Crystal record: Y3As4 (I-43d)

This crystal was derived from U3As4 (I-43d) by replacing U by Y.

We optimised the atoms and lattice with plane-wave PBEsol in our DFT code, keeping the symmetry. We then ran the hybrid HSEsol (our DFT code) on the result. For comparison we relaxed it with the machine-learned potential PET-OMat-S and r2SCAN (VASP).

Computing times, on virtual CPUs of a shared AMD EPYC server
Method | k-points | One run
PBEsol (our DFT code) | 6×6×6 | 75 s on 1 CPU
r2SCAN (VASP) | 6×6×6 | not given
MS0 (VASP) | 6×6×6 | not given
HSEsol (our DFT code) | 6×6×6 | 90 s on 16 CPUs
PET-OMat-S | n/a | under 1 s on 1 CPU
One run is the wall time to compute the 14-atom cell from scratch, at fixed geometry with those k-points, plus any analysis of its bands, orbitals and charges, which differs between methods.

A machine-learned potential finds that this structure, once disturbed, distorts and gains at least 17 meV per atom. HSEsol tends to make a metal's bands too wide and its moments too large, so a GGA is often nearer to measurement. HSEsol is HSE06's screened hybrid on PBEsol in place of PBE. The density of states is a broadened average over interpolated bands, and can be 20% or more from the value at the Fermi level itself.

The crystal is cubic, I-43d (No. 220), with a = 8.498 Å. Its sites are As 16c (0.081, 0.081, 0.081); Y 12a (0, 1/4, 0.375).

Property | PBEsol | HSEsol | PET-OMat-S | r2SCAN
Formation energy (eV/atom) | −1.152 | n/a | −1.117 | −1.275
Volume per atom (Å³) | 21.92 | n/a | 22.94 | 22.82
Density of states within 0.4 eV of E_F (states/eV per atom) | 0.63 | 0.52 | n/a | 0.63

It has no band gap in PBEsol, and the states at the Fermi level are mainly As p and Y d. It has none in HSEsol either.

At 0 K, PET-OMat-S finds it unstable against strain.